Relaxed structures: V3Ge

In V3Ge, one Ge atom in 8 was replaced by Si or Ga. All runs used one cell of 32 atoms, in which the atoms and the lattice relaxed.

Si substituting for Ge in V3Ge (Pm-3n), 1 in 8, relaxed in r2SCAN:
{"group": "Im-3", "cell": {"a": 9.458}, "sites": [["Ge", "6b", 0, 0, 0.5], ["Ge", "8c", 0.25, 0.25, 0.25], ["Si", "2a", 0, 0, 0], ["V", "24g", 0, 0.2464, 0.1241], ["V", "24g", 0, 0.2501, 0.3756]]}

Si substituting for Ge in V3Ge (Pm-3n), 1 in 8, relaxed in r2SCAN+D3(BJ)-ATM:
{"group": "Im-3", "cell": {"a": 9.425}, "sites": [["Ge", "6b", 0, 0, 0.5], ["Ge", "8c", 0.25, 0.25, 0.25], ["Si", "2a", 0, 0, 0], ["V", "24g", 0, 0.2465, 0.1241], ["V", "24g", 0, 0.2502, 0.3756]]}

Ga substituting for Ge in V3Ge (Pm-3n), 1 in 8, relaxed in r2SCAN:
{"group": "Im-3", "cell": {"a": 9.478}, "sites": [["Ga", "2a", 0, 0, 0], ["Ge", "6b", 0, 0, 0.5], ["Ge", "8c", 0.25, 0.25, 0.25], ["V", "24g", 0, 0.2494, 0.3743], ["V", "24g", 0, 0.2517, 0.1248]]}

Ga substituting for Ge in V3Ge (Pm-3n), 1 in 8, relaxed in PBEsol:
{"group": "Im-3", "cell": {"a": 9.415}, "sites": [["Ga", "2a", 0, 0, 0], ["Ge", "6b", 0, 0, 0.5], ["Ge", "8c", 0.25, 0.25, 0.25], ["V", "24g", 0, 0.2495, 0.3741], ["V", "24g", 0, 0.2517, 0.1249]]}

Ga substituting for Ge in V3Ge (Pm-3n), 1 in 8, relaxed in r2SCAN+D3(BJ)-ATM:
{"group": "Im-3", "cell": {"a": 9.444}, "sites": [["Ga", "2a", 0, 0, 0], ["Ge", "6b", 0, 0, 0.5], ["Ge", "8c", 0.25, 0.25, 0.25], ["V", "24g", 0, 0.2494, 0.3743], ["V", "24g", 0, 0.2516, 0.1248]]}
